Relaxed structures: Ta6Ru5Rh

Films of Ta6Ru5Rh with (100) faces were cut to different thicknesses. Each has the bulk's composition, and bare surfaces. Indices refer to the conventional cell of the ordered crystal (C2/m). On the tetragonal axes of the simpler crystal in which Ru and Rh aren't told apart, (100) is of the type {110}. The in-plane lattice was held at the bulk's, and all atoms relaxed.

The (100) surface of Ta6Ru5Rh (C2/m), 6.2 Å film, relaxed in r2SCAN:
12
Lattice="4.3127 0 0 0 6.9943 0 0 0 17.4868" pbc="T T F"
Ta 2.156 1.886 6.627
Ta 2.156 5.111 6.628
Ru 0 3.498 6.708
Ru 0 6.991 6.79
Ta 0 1.722 8.742
Ru 2.156 3.496 8.743
Ta 0 5.27 8.745
Rh 2.156 6.993 8.743
Ru 0 0.002 10.697
Ru 0 3.494 10.779
Ta 2.156 1.881 10.859
Ta 2.156 5.107 10.86

The (100) surface of Ta6Ru5Rh (C2/m), 6.2 Å film, relaxed in PBEsol:
12
Lattice="4.2821 0 0 0 6.9718 0 0 0 17.4868" pbc="T T F"
Ta 2.141 1.868 6.648
Ta 2.141 5.101 6.647
Ru 0 3.484 6.708
Ru 0 0 6.802
Ta 0 1.726 8.744
Ru 2.141 3.485 8.743
Ta 0 5.244 8.743
Rh 2.141 6.971 8.743
Ru 0 6.97 10.685
Ta 2.141 1.869 10.84
Ru 0 3.486 10.779
Ta 2.141 5.102 10.839

The (100) surface of Ta6Ru5Rh (C2/m), 18.7 Å film, relaxed in r2SCAN:
36
Lattice="4.3127 0 0 0 6.9943 0 0 0 29.9498" pbc="T T F"
Ta 2.156 1.707 6.525
Ru 0 3.351 6.691
Ta 2.156 4.955 6.708
Ru 0 0.239 6.769
Ta 0 5.262 8.53
Rh 2.156 0.202 8.73
Ru 2.156 3.322 8.694
Ta 0 1.756 8.842
Ta 2.156 5.198 10.621
Ru 0 3.651 10.807
Ru 0 6.815 10.773
Ta 2.156 1.729 11.034
Ta 0 1.739 12.808
Ru 2.156 3.715 12.921
Ta 0 5.252 12.946
Ru 2.156 6.759 12.871
Ta 2.156 1.706 14.703
Rh 0 3.495 14.975
Ru 0 6.992 14.975
Ta 2.156 5.284 15.247
Ta 0 1.738 17.004
Ru 2.156 3.275 17.029
Ru 2.156 0.231 17.079
Ta 0 5.251 17.142
Ta 2.156 5.261 18.915
Ru 0 3.339 19.143
Ru 0 0.175 19.177
Ta 2.156 1.793 19.329
Ta 0 5.234 21.108
Rh 2.156 6.788 21.22
Ru 2.156 3.668 21.256
Ta 0 1.728 21.42
Ta 2.156 2.035 23.242
Ru 0 6.751 23.181
Ru 0 3.639 23.259
Ta 2.156 5.283 23.425

The (100) surface of Ta6Ru5Rh (C2/m), 18.7 Å film, relaxed in PBEsol:
36
Lattice="4.2821 0 0 0 6.9718 0 0 0 29.9498" pbc="T T F"
Ta 2.141 1.722 6.579
Ru 0 3.342 6.73
Ru 0 0.241 6.812
Ta 2.141 4.97 6.756
Ta 0 5.245 8.567
Ru 2.141 3.315 8.729
Rh 2.141 0.184 8.757
Ta 0 1.754 8.888
Ta 2.141 5.187 10.64
Ru 0 3.637 10.833
Ru 0 6.807 10.797
Ta 2.141 1.731 11.05
Ta 0 1.734 12.823
Ru 2.141 3.702 12.932
Ru 2.141 6.742 12.879
Ta 0 5.239 12.958
Ta 2.141 1.702 14.707
Rh 0 3.484 14.975
Ru 0 6.97 14.975
Ta 2.141 5.266 15.242
Ta 0 1.729 16.992
Ru 2.141 3.265 17.017
Ru 2.141 0.226 17.071
Ta 0 5.233 17.127
Ta 2.141 5.237 18.9
Ru 0 3.331 19.116
Ru 0 0.161 19.153
Ta 2.141 1.781 19.31
Ta 0 5.214 21.062
Ru 2.141 3.653 21.221
Rh 2.141 6.783 21.192
Ta 0 1.722 21.383
Ru 0 6.727 23.138
Ta 2.141 1.998 23.194
Ru 0 3.626 23.22
Ta 2.141 5.246 23.371
